Relaxed structures: Cu3V2O8

In Cu3V2O8, one V atom in 4 was replaced by Nb or Mo. All runs used one cell of 26 atoms, in which the atoms and the lattice relaxed.

Cu3V2O8 (P-1), spin-polarized, relaxed in r2SCAN:
{"group": "P-1", "cell": {"a": 5.077, "b": 5.427, "c": 6.493, "alpha": 69.22, "beta": 87.67, "gamma": 68.87}, "sites": [["Cu", "1a", 0, 0, 0], ["Cu", "2i", 0.2637, 0.1819, 0.3318], ["O", "2i", 0.137, 0.6708, 0.6495], ["O", "2i", 0.2257, 0.1993, 0.0327], ["O", "2i", 0.3126, 0.6446, 0.1665], ["O", "2i", 0.3773, 0.1386, 0.6243], ["V", "2i", 0.3652, 0.3433, 0.7848]]}

Nb substituting for V in Cu3V2O8 (P-1), 1 in 4, spin-polarized, relaxed in r2SCAN:
26
Lattice="-3.1751 5.0577 -0.0422 -1.8214 -2.6278 6.111 5.3195 2.4295 6.0932" pbc="T T T"
O -2.212 3.598 0.844
O -0.01 2.447 2.039
O 2.248 2.174 3.74
O -2.776 2.227 3.797
O 0.172 -0.085 3.986
Cu 0.312 5.763 4.032
Cu -1.615 0.663 4.116
V -2.428 3.65 4.763
Nb 2.719 3.66 4.809
O -0.755 3.843 5.084
O -1.38 1.34 5.906
O 3.684 1.509 5.87
Cu -4.94 2.425 6.013
Cu 0.139 2.433 6.139
O -3.367 3.475 6.247
O 1.666 3.523 6.383
O 1.114 1.03 7.131
V -2.376 1.172 7.355
V 2.781 1.255 7.4
Cu -0.078 -0.968 8.095
Cu 1.896 4.128 8.18
O 0.195 4.992 8.164
O -2.06 2.562 8.381
O 3.119 2.631 8.435
O 0.272 2.474 10.043
O 2.724 1.251 11.139

Nb substituting for V in Cu3V2O8 (P-1), 1 in 4, spin-polarized, relaxed in PBEsol (doubtful):
26
Lattice="-3.1568 4.9931 0.007 -1.8308 -2.5473 6.1057 5.2982 2.4637 6.1201" pbc="T T T"
O -2.235 3.53 0.895
O -0.002 2.437 2.034
O 2.244 2.201 3.745
O -2.75 2.254 3.799
O 0.176 -0.027 4.037
Cu 0.284 5.686 4.119
Cu -1.664 0.626 4.161
V -2.407 3.627 4.825
Nb 2.719 3.641 4.857
O -0.72 3.865 5.145
O -1.399 1.407 5.902
O 3.66 1.568 5.873
Cu -4.933 2.424 6.061
Cu 0.131 2.451 6.169
O -3.363 3.435 6.325
O 1.665 3.499 6.446
O 1.057 1.053 7.154
V -2.392 1.249 7.375
V 2.74 1.333 7.413
Cu -0.054 -0.832 8.077
Cu 1.924 4.215 8.2
O 0.188 5 8.2
O -2.06 2.605 8.44
O 3.094 2.676 8.482
O 0.263 2.551 10.12
O 2.73 1.342 11.167

Mo substituting for V in Cu3V2O8 (P-1), 1 in 4, spin-polarized, relaxed in r2SCAN:
26
Lattice="-3.2049 5.0193 -0.0201 -1.8656 -2.5977 6.1333 5.3045 2.3966 6.0716" pbc="T T T"
O -2.266 3.488 0.891
O -0.01 2.387 2.025
O 2.375 2.319 3.655
O -2.793 2.283 3.759
O 0.131 -0.02 4.051
Cu -1.609 0.756 4.098
Cu 0.112 5.476 4.186
V -2.498 3.646 4.801
Mo 2.717 3.668 4.774
O -0.795 3.853 5.105
O -1.478 1.379 5.937
O 3.619 1.436 5.886
Cu 0.093 2.407 6.151
O -3.449 3.403 6.26
O 1.68 3.478 6.271
O 1.041 0.997 7.148
V -2.456 1.143 7.398
V 2.732 1.203 7.413
Cu -0.038 -0.871 8.035
Cu 1.922 4.179 8.08
O 0.132 4.878 8.148
O 3.052 2.584 8.435
O -2.216 2.489 8.488
O 0.293 2.519 10.135
O 2.603 1.222 11.198
Cu 0.265 4.742 12.167

Mo substituting for V in Cu3V2O8 (P-1), 1 in 4, spin-polarized, relaxed in PBEsol (doubtful):
26
Lattice="-3.1993 4.9554 0.0236 -1.8877 -2.5275 6.1329 5.2832 2.4112 6.0793" pbc="T T T"
O -2.297 3.426 0.937
O -0.002 2.372 2.028
O 2.396 2.335 3.643
O -2.822 2.251 3.793
O 0.103 -0.011 4.088
Cu -1.645 0.724 4.136
Cu 0.092 5.403 4.241
Mo 2.709 3.648 4.81
V -2.501 3.589 4.859
O -0.778 3.833 5.141
O -1.508 1.434 5.949
O 3.586 1.485 5.87
Cu 2.107 7.299 6.097
Cu 0.075 2.41 6.163
O -3.454 3.362 6.329
O 1.659 3.442 6.315
O 0.987 1 7.141
V -2.495 1.195 7.428
V 2.695 1.258 7.407
Cu -0.005 -0.722 7.994
Cu 1.939 4.241 8.082
O 0.118 4.87 8.16
O 3.031 2.611 8.454
O -2.269 2.512 8.554
O 0.236 2.572 10.193
O 2.578 1.316 11.238
